Relaxed structures: Ti4CN3

Biaxial strain was applied to Ti4CN3 in the (100) plane. Positive strain is tensile. Indices refer to the conventional cell of the ordered crystal (Cmmm). On the cubic axes of the simpler crystal in which C and N aren't told apart, (100) is of the type {110}. The atoms and the rest of the lattice relaxed, so that the only stress is the imposed one.

Ti4CN3 (Cmmm), -1% biaxial strain in the (100) plane, relaxed in PBE (Quantum ESPRESSO):
{"group": "Cmmm", "cell": {"a": 6.075, "b": 8.453, "c": 2.984}, "sites": [["C", "2c", 0, 0.5, 0.5], ["N", "2d", 0, 0, 0.5], ["N", "4e", 0.25, 0.25, 0], ["Ti", "4g", 0.2473, 0.5, 0], ["Ti", "4j", 0, 0.252, 0.5]]}

Ti4CN3 (Cmmm), -0.5% biaxial strain in the (100) plane, relaxed in PBE (Quantum ESPRESSO):
{"group": "Cmmm", "cell": {"a": 6.058, "b": 8.496, "c": 2.999}, "sites": [["C", "2c", 0, 0.5, 0.5], ["N", "2d", 0, 0, 0.5], ["N", "4e", 0.25, 0.25, 0], ["Ti", "4g", 0.2476, 0.5, 0], ["Ti", "4j", 0, 0.2523, 0.5]]}

Ti4CN3 (Cmmm), +0.5% biaxial strain in the (100) plane, relaxed in PBE (Quantum ESPRESSO):
{"group": "Cmmm", "cell": {"a": 6.025, "b": 8.581, "c": 3.029}, "sites": [["C", "2c", 0, 0.5, 0.5], ["N", "2d", 0, 0, 0.5], ["N", "4e", 0.25, 0.25, 0], ["Ti", "4g", 0.248, 0.5, 0], ["Ti", "4j", 0, 0.2528, 0.5]]}

Ti4CN3 (Cmmm), +1% biaxial strain in the (100) plane, relaxed in PBE (Quantum ESPRESSO):
{"group": "Cmmm", "cell": {"a": 6.009, "b": 8.624, "c": 3.044}, "sites": [["C", "2c", 0, 0.5, 0.5], ["N", "2d", 0, 0, 0.5], ["N", "4e", 0.25, 0.25, 0], ["Ti", "4g", 0.2483, 0.5, 0], ["Ti", "4j", 0, 0.2531, 0.5]]}

Ti4CN3 (Cmmm), +1% biaxial strain in the (100) plane, other dimensions held, relaxed in PBE (Quantum ESPRESSO):
{"group": "Cmmm", "cell": {"a": 6.041, "b": 8.624, "c": 3.044}, "sites": [["C", "2c", 0, 0.5, 0.5], ["N", "2d", 0, 0, 0.5], ["N", "4e", 0.25, 0.25, 0], ["Ti", "4g", 0.248, 0.5, 0], ["Ti", "4j", 0, 0.2531, 0.5]]}
